Orthorhombic ZrSnSe4 from first principles

This crystal was modelled from HfSnO4 (Cmmm; itself made from SnO2 by substitution) by replacing O by S, then replacing Hf by Zr, then replacing S by Se.

How was it computed?
PBEsol: plane-wave DFT (GPAW), gave the structure
PET-OMat-S: machine-learned potential, relaxed for itself
SCAN: meta-GGA DFT (VASP), at the PBEsol geometry

Computing times, on virtual CPUs of a shared server
Method | k-points | One run
PBEsol (GPAW) | 7×7×11 | 4.2 min on 2 CPUs
SCAN (VASP) | 7×7×11 | not given
PET-OMat-S | n/a | under 1 s on 1 CPU
One run is the wall time to compute the 6-atom cell from scratch, at fixed geometry with those k-points, plus any analysis of its bands, orbitals and charges, which differs between methods.

A machine-learned potential finds that this structure, once disturbed, distorts and gains at least 39 meV per atom. The density of states is a broadened average over interpolated bands, and can be 20% or more from the value at the Fermi level itself.

What does the calculation predict?
Method | Formation energy (eV/atom) | Volume per atom (Å³) | Density of states within 0.4 eV of E_F (states/eV per atom)
PBEsol | −0.679 | 26.44 | 0.26
PET-OMat-S | −0.675 | 27.81 | n/a
SCAN | n/a | n/a | 0.18

It has no band gap in PBEsol, and the states at the Fermi level are mainly Se p.

What is known of its stability?
At 0 K, PET-OMat-S finds it unstable, with imaginary vibration at the zone centre (down to 48i cm⁻¹).

Where are the atoms?
The crystal is orthorhombic (Cmmm). Its primitive cell in extended XYZ format, in Å:
6
Lattice="4.4642 0 4.5411 4.4642 0 -4.5411 0 3.9126 0" pbc="T T T"
Se 1.784 1.956 0
Se 7.145 1.956 0
Se 4.464 0 1.765
Se 4.464 0 -1.765
Sn 0 0 0
Zr 4.464 1.956 0